Tetragonal HfSi4C5 from first principles

HfSi4C5 was modelled from SnSi4C5 (I-4; itself made from SiC by substitution) by replacing Sn by Ge, then replacing Ge by Hf.

The geometry is from PBEsol (VASP, 520 eV cutoff) under symmetry constraints. Single-point runs followed with the hybrid HSE06@PBE (GPAW). Values from the machine-learned potential PET-MAD-S 1.6 follow a separate relaxation.

Computing times, on virtual CPUs of a shared server
Method | k-points | One run
PBEsol (VASP) | 7×7×7 | not given
GLLB-SC (GPAW) | 7×7×7 | 98 s on 2 CPUs
HSE06@PBE (GPAW) | 4×4×4 | 3.2 min on 2 CPUs
PET-MAD-S 1.6 | n/a | under 1 s on 1 CPU
One run is the wall time to compute the 10-atom cell from scratch, at fixed geometry with those k-points, plus any analysis of its bands, orbitals and charges, which differs between methods.

The formation energy's elemental references include diamond-cubic C.

Property | Method and value
Band gap (eV) | PBEsol gives 1.73, HSE06@PBE gives 2.58
Formation energy (eV/atom) | PBEsol gives −0.140, PET-MAD-S 1.6 gives −0.248
Volume per atom (Å³) | PBEsol gives 11.29, PET-MAD-S 1.6 gives 11.28
Bulk modulus (GPa) | PBEsol gives 203, PET-MAD-S 1.6 gives 204
Harmonic-mean hole mass (m_e) | PBEsol gives 1.25

In PBEsol the gap is indirect; the valence edge is mainly C p and Hf d; the conduction edge is mainly C p and Hf p. The tight-binding model GFN1-xTB disagrees on the volume per atom, giving 12.13 Å³.

At 0 K, PBEsol finds no imaginary vibration at the zone centre.

Tetragonal, I-4 (No. 82), with a = 7.067 Å, c = 4.521 Å
C 8g (0.283, 0.389, 0.280), 2d (1/2, 0, 1/4)
Si 8g (0.099, 0.305, 0.002)
Hf 2b (0, 0, 1/2)

Hf has 4 C at 2.14 Å; Si has 4 C at 1.89 to 1.92 Å.